Co2PF (R3m)

Co2PF was built from Co2NF (R3m; itself made from ZnO by substitution) by replacing N by P.

We optimised the atoms and lattice with plane-wave rev-vdW-DF2 in VASP, keeping the symmetry. We then ran r2SCAN+rVV10 (VASP) on the result.

Computing times, on virtual CPUs of a shared server
Method | k-points | One run
rev-vdW-DF2 (VASP) | 12×12×12 | 3.2 min on 12 CPUs
r2SCAN+rVV10 (VASP) | 12×12×12 | 11 min on 4 CPUs
One run is the wall time to compute the 4-atom cell from scratch, at fixed geometry with those k-points, plus any analysis of its bands, orbitals and charges, which differs between methods.

The cell's proportions changed by 27% as it relaxed. The spins were started parallel, and another order may lie lower.

The crystal is trigonal (R3m). Its primitive cell in POSCAR format:
Co2PF
1.0
-2.8239 0 0
1.4119 -2.4455 0
1.4119 0.8152 6.9296
P F Co
1 1 2
Direct
0.2288 0.1144 0.3432
0.2204 0.6102 0.8306
0.0235 0.0117 0.0352
0.0273 0.5137 0.541

Method | Spin moment per atom (μB) | Volume per atom (Å³)
rev-vdW-DF2 | 0.50 | 11.96
r2SCAN+rVV10 | 0.66 | n/a

It has no band gap in rev-vdW-DF2. Local-orbital LDA in the program SIESTA disagrees on the spin moment per atom, giving 0.33 μB.